Relaxed structures: HfSiC2

A uniaxial stress strained HfSiC2 along [100]. Positive strain is tensile. Indices refer to the conventional cell of the ordered crystal (P-4m2). The atoms and the rest of the lattice relaxed, so that the only stress is the imposed one.

HfSiC2 (P-4m2), relaxed in PBEsol (VASP):
{"group": "P-4m2", "cell": {"a": 3.285, "c": 4.793}, "sites": [["C", "2g", 0, 0.5, 0.2841], ["Hf", "1b", 0.5, 0.5, 0], ["Si", "1d", 0, 0, 0.5]]}

HfSiC2 (P-4m2), relaxed in SCAN (GPAW):
{"group": "P-4m2", "cell": {"a": 3.295, "c": 4.784}, "sites": [["C", "2g", 0, 0.5, 0.2829], ["Hf", "1b", 0.5, 0.5, 0], ["Si", "1d", 0, 0, 0.5]]}

HfSiC2 (P-4m2), -1% uniaxial strain along [100], relaxed in PBEsol (VASP):
{"group": "Pmm2", "cell": {"a": 3.252, "b": 3.284, "c": 4.817}, "sites": [["C", "1b", 0, 0.5, 0.2846], ["C", "1c", 0.5, 0, 0.7163], ["Hf", "1d", 0.5, 0.5, 0.9991], ["Si", "1a", 0, 0, 0.5]]}

HfSiC2 (P-4m2), -1% uniaxial strain along [100], relaxed in PBE (GPAW):
{"group": "Pmm2", "cell": {"a": 3.286, "b": 3.319, "c": 4.854}, "sites": [["C", "1b", 0, 0.5, 0.2849], ["C", "1c", 0.5, 0, 0.7159], ["Hf", "1d", 0.5, 0.5, 0.9991], ["Si", "1a", 0, 0, 0.5001]]}

HfSiC2 (P-4m2), -1% uniaxial strain along [100], relaxed in LDA (SIESTA):
{"group": "Pmm2", "cell": {"a": 3.235, "b": 3.268, "c": 4.798}, "sites": [["C", "1b", 0, 0.5, 0.2837], ["C", "1c", 0.5, 0, 0.7173], ["Hf", "1d", 0.5, 0.5, 0.9991], ["Si", "1a", 0, 0, 0.5]]}

HfSiC2 (P-4m2), -2% uniaxial strain along [100], relaxed in PBEsol (VASP):
{"group": "Pmm2", "cell": {"a": 3.219, "b": 3.284, "c": 4.838}, "sites": [["C", "1b", 0, 0.5, 0.2851], ["C", "1c", 0.5, 0, 0.7167], ["Hf", "1d", 0.5, 0.5, 0.9983], ["Si", "1a", 0, 0, 0.5]]}

HfSiC2 (P-4m2), -2% uniaxial strain along [100], relaxed in PBE (GPAW):
{"group": "Pmm2", "cell": {"a": 3.253, "b": 3.318, "c": 4.876}, "sites": [["C", "1b", 0, 0.5, 0.2855], ["C", "1c", 0.5, 0, 0.7161], ["Hf", "1d", 0.5, 0.5, 0.9983], ["Si", "1a", 0, 0, 0.5001]]}

HfSiC2 (P-4m2), -2% uniaxial strain along [100], relaxed in LDA (SIESTA):
{"group": "Pmm2", "cell": {"a": 3.202, "b": 3.268, "c": 4.818}, "sites": [["C", "1b", 0, 0.5, 0.2843], ["C", "1c", 0.5, 0, 0.7177], ["Hf", "1d", 0.5, 0.5, 0.9982], ["Si", "1a", 0, 0, 0.4999]]}

HfSiC2 (P-4m2), -3% uniaxial strain along [100], relaxed in PBEsol (VASP):
{"group": "Pmm2", "cell": {"a": 3.186, "b": 3.284, "c": 4.858}, "sites": [["C", "1b", 0, 0.5, 0.2857], ["C", "1c", 0.5, 0, 0.7171], ["Hf", "1d", 0.5, 0.5, 0.9974], ["Si", "1a", 0, 0, 0.4999]]}

HfSiC2 (P-4m2), -3% uniaxial strain along [100], relaxed in PBE (GPAW):
{"group": "Pmm2", "cell": {"a": 3.22, "b": 3.318, "c": 4.896}, "sites": [["C", "1b", 0, 0.5, 0.2861], ["C", "1c", 0.5, 0, 0.7164], ["Hf", "1d", 0.5, 0.5, 0.9974], ["Si", "1a", 0, 0, 0.5001]]}

HfSiC2 (P-4m2), -3% uniaxial strain along [100], relaxed in SCAN (GPAW):
{"group": "Pmm2", "cell": {"a": 3.196, "b": 3.298, "c": 4.841}, "sites": [["C", "1b", 0, 0.5, 0.2845], ["C", "1c", 0.5, 0, 0.718], ["Hf", "1d", 0.5, 0.5, 0.9973], ["Si", "1a", 0, 0, 0.5002]]}

HfSiC2 (P-4m2), -3% uniaxial strain along [100], relaxed in LDA (SIESTA):
{"group": "Pmm2", "cell": {"a": 3.169, "b": 3.269, "c": 4.838}, "sites": [["C", "1b", 0, 0.5, 0.2849], ["C", "1c", 0.5, 0, 0.718], ["Hf", "1d", 0.5, 0.5, 0.9973], ["Si", "1a", 0, 0, 0.4998]]}

HfSiC2 (P-4m2), -3% uniaxial strain along [100], other dimensions held, relaxed in PBEsol (VASP):
{"group": "Pmm2", "cell": {"a": 3.186, "b": 3.285, "c": 4.793}, "sites": [["C", "1b", 0, 0.5, 0.2865], ["C", "1c", 0.5, 0, 0.7165], ["Hf", "1d", 0.5, 0.5, 0.9973], ["Si", "1a", 0, 0, 0.4997]]}

HfSiC2 (P-4m2), -3% uniaxial strain along [100], other dimensions held, relaxed in PBE (GPAW):
{"group": "Pmm2", "cell": {"a": 3.22, "b": 3.32, "c": 4.831}, "sites": [["C", "1b", 0, 0.5, 0.2869], ["C", "1c", 0.5, 0, 0.7159], ["Hf", "1d", 0.5, 0.5, 0.9973], ["Si", "1a", 0, 0, 0.4999]]}

HfSiC2 (P-4m2), -3% uniaxial strain along [100], other dimensions held, relaxed in LDA (SIESTA):
{"group": "Pmm2", "cell": {"a": 3.169, "b": 3.267, "c": 4.777}, "sites": [["C", "1b", 0, 0.5, 0.2857], ["C", "1c", 0.5, 0, 0.7175], ["Hf", "1d", 0.5, 0.5, 0.9972], ["Si", "1a", 0, 0, 0.4996]]}
